Crystal record: Cd3HgSe2S2 (Amm2)

Cd3HgSe2S2 was modelled from Cd3HgTe4 (Amm2; itself made from CdTe by substitution) by replacing Te by S, then replacing 50% of the S by Se in an ordered pattern.

VASP relaxed the cell in r2SCAN, with PBE PAW potentials (S, Se, Cd, Hg), a 450 eV cutoff, Gaussian smearing of 0.02 eV. A copy was also relaxed with the hybrid HSE06 (VASP) and PBEsol (VASP).

Computing times, on virtual CPUs of a shared Intel Xeon server
Method | k-points | One run
r2SCAN (VASP) | 6×4×4 | not given
r2SCAN (GPAW) | 6×4×4 | 3 min on 4 CPUs
PBEsol (VASP) | 6×4×4 | not given
MS2 (VASP) | 6×4×4 | not given
HSE06 (VASP) | 4×2×2 | not given
HSE12 (VASP) | 4×2×2 | not given
One run is the wall time to compute the 8-atom cell from scratch, at fixed geometry with those k-points, plus any analysis of its bands, orbitals and charges, which differs between methods. Semilocal runs correct the energies, forces and stresses of HSE06 (VASP) and HSE12 (VASP) for a coarse k-mesh, and a single run's time leaves them out.

Spin-orbit coupling is left out of the properties listed below, though the crystal holds Hg. The formation energy's elemental references include the S8 molecule. The HSE06 k-mesh is coarse, which can put its gap about 0.05 eV off.

The crystal is orthorhombic (Amm2). Its primitive cell in extended XYZ format, in Å:
8
Lattice="4.2637 0 0 0 4.2607 6.0159 0 -4.2607 6.0159" pbc="T T T"
Cd 0 0 11.963
Cd 2.132 -2.117 3.081
Cd 2.132 2.117 3.081
Se 2.132 0 7.542
Se 2.132 0 1.499
S 0 2.145 4.5
S 0 -2.145 4.5
Hg 0 0 5.945

At 0 K, PBEsol finds no imaginary vibration at the zone centre. Its r2SCAN energy of mixing from Cd3HgS4 and Cd3HgSe4 in the Amm2 structure is +6 meV/atom.

Property | r2SCAN | HSE06 | PBEsol
Band gap (eV) | 0.66 | 1.20 | 0.21
Formation energy (eV/atom) | −0.627 | −0.620 | −0.480
Volume per atom (Å³) | 27.32 | 27.38 | 26.66
Bulk modulus (GPa) | 56 | n/a | 56
Harmonic-mean electron mass (m_e) | 0.076 | 0.105 | n/a
Harmonic-mean hole mass (m_e) | 0.20 | 0.26 | n/a

In r2SCAN the gap is direct; the valence edge is mainly Se p and S p. The hybrid HSE12 in the program VASP disagrees on the band gap, giving 1.52 eV.